Relaxed structures: Mg5Pb

In Mg5Pb, one Mg atom in 30 (next to 10 Mg and 2 Pb) was replaced by Zn, In or Sn. All runs used one cell of 36 atoms, in which the atoms and the lattice relaxed.

Zn substituting for Mg (next to 10 Mg and 2 Pb) in Mg5Pb (P-62m), 1 in 30, relaxed in PBEsol (VASP):
{"group": "Amm2", "cell": {"a": 10.327, "b": 9.584, "c": 16.857}, "sites": [["Mg", "2a", 0, 0, 0.1152], ["Mg", "2a", 0, 0, 0.4466], ["Mg", "2b", 0.5, 0, 0.1133], ["Mg", "2b", 0.5, 0, 0.4457], ["Mg", "2b", 0.5, 0, 0.7788], ["Mg", "4d", 0, 0.1681, 0.6113], ["Mg", "4d", 0, 0.1692, 0.9437], ["Mg", "4d", 0, 0.1796, 0.2755], ["Mg", "4e", 0.5, 0.1697, 0.608], ["Mg", "4e", 0.5, 0.1708, 0.9406], ["Mg", "4e", 0.5, 0.1718, 0.2756], ["Mg", "8f", 0.2453, 0.1625, 0.8321], ["Mg", "8f", 0.2495, 0.1665, 0.4995], ["Mg", "8f", 0.2506, 0.1669, 0.1664], ["Pb", "4c", 0.2476, 0, 0.6674], ["Pb", "4c", 0.2485, 0, 0.3322], ["Pb", "4c", 0.2506, 0, 0.0004], ["Zn", "2a", 0, 0, 0.7985]]}

In substituting for Mg (next to 10 Mg and 2 Pb) in Mg5Pb (P-62m), 1 in 30, relaxed in PBEsol (VASP):
{"group": "Amm2", "cell": {"a": 10.705, "b": 9.511, "c": 16.572}, "sites": [["In", "2a", 0, 0, 0.7868], ["Mg", "2a", 0, 0, 0.1151], ["Mg", "2a", 0, 0, 0.4481], ["Mg", "2b", 0.5, 0, 0.1122], ["Mg", "2b", 0.5, 0, 0.4453], ["Mg", "2b", 0.5, 0, 0.7786], ["Mg", "4d", 0, 0.1674, 0.6144], ["Mg", "4d", 0, 0.1703, 0.9468], ["Mg", "4d", 0, 0.1708, 0.278], ["Mg", "4e", 0.5, 0.1696, 0.9415], ["Mg", "4e", 0.5, 0.1698, 0.2756], ["Mg", "4e", 0.5, 0.1706, 0.6075], ["Mg", "8f", 0.2497, 0.1669, 0.4993], ["Mg", "8f", 0.2503, 0.1647, 0.8323], ["Mg", "8f", 0.2509, 0.1666, 0.1663], ["Pb", "4c", 0.2492, 0, 0.3327], ["Pb", "4c", 0.2499, 0, 0.0005], ["Pb", "4c", 0.2562, 0, 0.664]]}

Sn substituting for Mg (next to 10 Mg and 2 Pb) in Mg5Pb (P-62m), 1 in 30, relaxed in PBEsol (VASP):
{"group": "Amm2", "cell": {"a": 10.632, "b": 9.537, "c": 16.654}, "sites": [["Mg", "2a", 0, 0, 0.1156], ["Mg", "2a", 0, 0, 0.4486], ["Mg", "2b", 0.5, 0, 0.112], ["Mg", "2b", 0.5, 0, 0.4449], ["Mg", "2b", 0.5, 0, 0.7781], ["Mg", "4d", 0, 0.1668, 0.6163], ["Mg", "4d", 0, 0.1699, 0.2786], ["Mg", "4d", 0, 0.17, 0.9477], ["Mg", "4e", 0.5, 0.1692, 0.9408], ["Mg", "4e", 0.5, 0.1702, 0.275], ["Mg", "4e", 0.5, 0.171, 0.6065], ["Mg", "8f", 0.2496, 0.1672, 0.4989], ["Mg", "8f", 0.2501, 0.1638, 0.832], ["Mg", "8f", 0.2509, 0.1669, 0.1665], ["Pb", "4c", 0.2504, 0, 0.0018], ["Pb", "4c", 0.2507, 0, 0.3327], ["Pb", "4c", 0.2593, 0, 0.6621], ["Sn", "2a", 0, 0, 0.7887]]}
